Relaxed structures: W

A uniaxial stress strained pure W along [110]. Positive strain is tensile. The atoms and the rest of the lattice relaxed, so that the only stress is the imposed one.

W (Pm-3n), relaxed in r2SCAN (VASP):
{"group": "Pm-3n", "cell": {"a": 5.06}, "sites": [["W", "2a", 0, 0, 0], ["W", "6c", 0, 0.5, 0.25]]}

W (Pm-3n), relaxed in MS1 (VASP):
{"group": "Pm-3n", "cell": {"a": 5.034}, "sites": [["W", "2a", 0, 0, 0], ["W", "6c", 0, 0.5, 0.25]]}

W (Pm-3n), -0.5% uniaxial strain along [110], relaxed in r2SCAN (VASP):
{"group": "Cccm", "cell": {"a": 7.12, "b": 7.175, "c": 5.063}, "sites": [["W", "4b", 0, 0.5, 0.25], ["W", "4e", 0.25, 0.25, 0], ["W", "8l", 0.1249, 0.1251, 0.5]]}

W (Pm-3n), -0.5% uniaxial strain along [110], relaxed in PBEsol (VASP):
{"group": "Cccm", "cell": {"a": 7.087, "b": 7.142, "c": 5.04}, "sites": [["W", "4b", 0, 0.5, 0.25], ["W", "4e", 0.25, 0.25, 0], ["W", "8l", 0.1249, 0.1251, 0.5]]}

W (Pm-3n), -0.5% uniaxial strain along [110], relaxed in MS1 (VASP):
{"group": "Cccm", "cell": {"a": 7.083, "b": 7.138, "c": 5.036}, "sites": [["W", "4b", 0, 0.5, 0.25], ["W", "4e", 0.25, 0.25, 0], ["W", "8l", 0.1249, 0.1251, 0.5]]}

W (Pm-3n), -1% uniaxial strain along [110], relaxed in r2SCAN (VASP):
{"group": "Cccm", "cell": {"a": 7.085, "b": 7.195, "c": 5.066}, "sites": [["W", "4b", 0, 0.5, 0.25], ["W", "4e", 0.25, 0.25, 0], ["W", "8l", 0.1248, 0.1253, 0.5]]}

W (Pm-3n), -1% uniaxial strain along [110], relaxed in PBEsol (VASP):
{"group": "Cccm", "cell": {"a": 7.052, "b": 7.162, "c": 5.043}, "sites": [["W", "4b", 0, 0.5, 0.25], ["W", "4e", 0.25, 0.25, 0], ["W", "8l", 0.1249, 0.1251, 0.5]]}

W (Pm-3n), -1% uniaxial strain along [110], relaxed in MS1 (VASP):
{"group": "Cccm", "cell": {"a": 7.047, "b": 7.158, "c": 5.039}, "sites": [["W", "4b", 0, 0.5, 0.25], ["W", "4e", 0.25, 0.25, 0], ["W", "8l", 0.1249, 0.1251, 0.5]]}

W (Pm-3n), -1.5% uniaxial strain along [110], relaxed in r2SCAN (VASP):
{"group": "Cccm", "cell": {"a": 7.049, "b": 7.215, "c": 5.069}, "sites": [["W", "4b", 0, 0.5, 0.25], ["W", "4e", 0.25, 0.25, 0], ["W", "8l", 0.1247, 0.1253, 0.5]]}

W (Pm-3n), -1.5% uniaxial strain along [110], relaxed in PBEsol (VASP):
{"group": "Cccm", "cell": {"a": 7.016, "b": 7.182, "c": 5.045}, "sites": [["W", "4b", 0, 0.5, 0.25], ["W", "4e", 0.25, 0.25, 0], ["W", "8l", 0.1249, 0.1252, 0.5]]}

W (Pm-3n), -1.5% uniaxial strain along [110], relaxed in MS1 (VASP):
{"group": "Cccm", "cell": {"a": 7.012, "b": 7.178, "c": 5.042}, "sites": [["W", "4b", 0, 0.5, 0.25], ["W", "4e", 0.25, 0.25, 0], ["W", "8l", 0.1248, 0.1252, 0.5]]}

W (Pm-3n), -1.5% uniaxial strain along [110], other dimensions held, relaxed in r2SCAN (VASP):
{"group": "Cccm", "cell": {"a": 7.049, "b": 7.156, "c": 5.06}, "sites": [["W", "4b", 0, 0.5, 0.25], ["W", "4e", 0.25, 0.25, 0], ["W", "8l", 0.1248, 0.1252, 0.5]]}

W (Pm-3n), -1.5% uniaxial strain along [110], other dimensions held, relaxed in PBEsol (VASP):
{"group": "Cccm", "cell": {"a": 7.016, "b": 7.123, "c": 5.037}, "sites": [["W", "4b", 0, 0.5, 0.25], ["W", "4e", 0.25, 0.25, 0], ["W", "8l", 0.1249, 0.1251, 0.5]]}

W (Pm-3n), -1.5% uniaxial strain along [110], other dimensions held, relaxed in MS1 (VASP):
{"group": "Cccm", "cell": {"a": 7.012, "b": 7.118, "c": 5.034}, "sites": [["W", "4b", 0, 0.5, 0.25], ["W", "4e", 0.25, 0.25, 0], ["W", "8l", 0.1249, 0.1251, 0.5]]}
